Orthorhombic Y2ScAl3N6 from first principles

Y2ScAl3N6 was built from YSc2N3 (Pmmm; itself made from ScN by substitution) by replacing 75% of the Sc by Al in an ordered pattern.

Method
We optimised the atoms and lattice with plane-wave PBE in VASP, keeping the symmetry. For comparison we relaxed it with the machine-learned potential PET-OMat-S.

Computing times, on virtual CPUs of a shared server
Method | k-points | One run
PBE (VASP) | 7×5×3 | 2.7 min on 1 CPU
PET-OMat-S | n/a | under 1 s on 1 CPU
One run is the wall time to compute the 12-atom cell from scratch, at fixed geometry with those k-points, plus any analysis of its bands, orbitals and charges, which differs between methods.

A machine-learned potential finds that this structure, once disturbed, distorts and gains at least 179 meV per atom.

Structure
The crystal is orthorhombic (Pmmm). Its primitive cell in extended XYZ format, in Å:
12
Lattice="3.1881 0 0 0 4.5272 0 0 0 9.6001" pbc="T T T"
N 0 2.264 0
N 1.594 0 1.619
N 0 2.264 3.319
N 1.594 0 4.8
N 0 2.264 6.281
N 1.594 0 7.981
Al 0 0 0
Al 0 0 3.281
Al 0 0 6.319
Sc 1.594 2.264 4.8
Y 1.594 2.264 1.647
Y 1.594 2.264 7.953

Y has 6 N at 2.26 to 2.31 Å; Sc has 6 N at 2.18 to 2.26 Å; Al has 6 N at 2.20 to 2.30 Å.

Properties
Property | PBE | PET-OMat-S
Band gap (eV) | 0.82 | n/a
Formation energy (eV/atom) | −1.124 | −1.182
Volume per atom (Å³) | 11.55 | 11.53
Harmonic-mean electron mass (m_e) | 0.133 | n/a
Harmonic-mean hole mass (m_e) | 0.28 | n/a

In PBE the gap is direct; the valence edge is mainly N p; the conduction edge is mainly Al s and N s. Local-orbital LDA in the program CP2K disagrees on the harmonic-mean electron mass, giving 0.227 m_e.

Stability
At 0 K, PBE finds it unstable, with imaginary vibration at the zone centre (down to 283i cm⁻¹).